Relaxed structures: Al2PAs

Hydrostatic pressure was applied to Al2PAs. The atoms and the lattice relaxed at each pressure.

Al2PAs (R3m), at 0.5 GPa, relaxed in PBE (VASP):
{"group": "R3m", "cell": {"a": 3.963, "c": 19.422}, "sites": [["Al", "3a", 0, 0, 0.0027], ["Al", "3a", 0, 0, 0.4974], ["As", "3a", 0, 0, 0.6247], ["P", "3a", 0, 0, 0.1253]]}

Al2PAs (R3m), at 1 GPa, relaxed in PBE (VASP):
{"group": "R3m", "cell": {"a": 3.954, "c": 19.381}, "sites": [["Al", "3a", 0, 0, 0.5026], ["Al", "3a", 0, 0, 0.9973], ["As", "3a", 0, 0, 0.3754], ["P", "3a", 0, 0, 0.8747]]}

Al2PAs (R3m), at 1.5 GPa, relaxed in PBE (VASP):
{"group": "R3m", "cell": {"a": 3.946, "c": 19.34}, "sites": [["Al", "3a", 0, 0, 0.0027], ["Al", "3a", 0, 0, 0.4974], ["As", "3a", 0, 0, 0.6246], ["P", "3a", 0, 0, 0.1253]]}
